Crystal record: Ir2IBr5 (P1)

Ir2IBr5 was modelled from RuI3 (C2/m) by replacing Ru by Ir, then replacing 83.3% of the I by Br in an ordered pattern.

Method
Our DFT code relaxed the cell in r2SCAN+rVV10, with our DFT code's soft PAW datasets, plane waves to 500 eV, Gaussian smearing of 0.02 eV. That geometry also served for the hybrid HSE06 (our DFT code). A copy was also relaxed with rVV10 (our DFT code).

Computing times, on virtual CPUs of a shared AMD EPYC server
Method | k-points | One run
r2SCAN+rVV10 (our DFT code) | 4×4×4 | 80 s on 1 CPU
r2SCAN+rVV10 (VASP) | 4×4×4 | not given
rVV10 (our DFT code) | 4×4×4 | 54 s on 1 CPU
r2SCAN+rVV10 (our DFT code, second run) | 4×4×4 | 50 s on 1 CPU
TASK (GPAW) | 4×4×4 | not given
RS-DDH+SOC (our DFT code) | 3×3×2 | 3.7 min on 2 CPUs
HSE06 (our DFT code) | 3×3×3 | 89 s on 1 CPU
One run is the wall time to compute the 8-atom cell from scratch, at fixed geometry with those k-points, plus any analysis of its bands, orbitals and charges, which differs between methods. One run of RS-DDH+SOC (our DFT code) leaves out the run for its permittivity. Semilocal runs correct the energies, forces and stresses of HSE06 (our DFT code) for a coarse k-mesh, and a single run's time leaves them out.

Spin-orbit coupling is left out of the properties listed below, though the crystal holds I and Ir. The formation energy's elemental references include the Br2 molecule and the I2 molecule. The HSE06 k-mesh is coarse, which can put its gap about 0.05 eV off.

Structure
data_Ir2IBr5
_symmetry_space_group_name_H-M 'P1'
_symmetry_Int_Tables_number 1
_cell_length_a 6.385
_cell_length_b 6.456
_cell_length_c 6.458
_cell_angle_alpha 71.66
_cell_angle_beta 60.39
_cell_angle_gamma 80.39
loop_
_atom_site_label
_atom_site_fract_x
_atom_site_fract_y
_atom_site_fract_z
Ir1 0.6684 0.001 0.164
Ir2 0.3326 0.0022 0.8349
Br1 0.9981 0.234 0.7819
Br2 0.005 0.7761 0.2167
Br3 0.6533 0.7775 0.9188
Br4 0.3513 0.2318 0.0778
Br5 0.6455 0.2226 0.4306
I1 0.3457 0.7549 0.5753

Stability
At 0 K, rVV10 finds no imaginary vibration at the zone centre. Its r2SCAN+rVV10 energy of mixing from IrI3 and IrBr3 in the C2/m structure is +6 meV/atom.

Properties
Method | Band gap (eV) | Formation energy (eV/atom) | Volume per atom (Å³) | Bulk modulus (GPa)
r2SCAN+rVV10 | 1.63 | −0.593 | 27.46 | n/a
HSE06 | 2.57 | n/a | n/a | n/a
rVV10 | 1.16 | −0.551 | 28.23 | 26

In r2SCAN+rVV10 the gap is indirect; the valence edge is mainly Ir d, Br p and I p.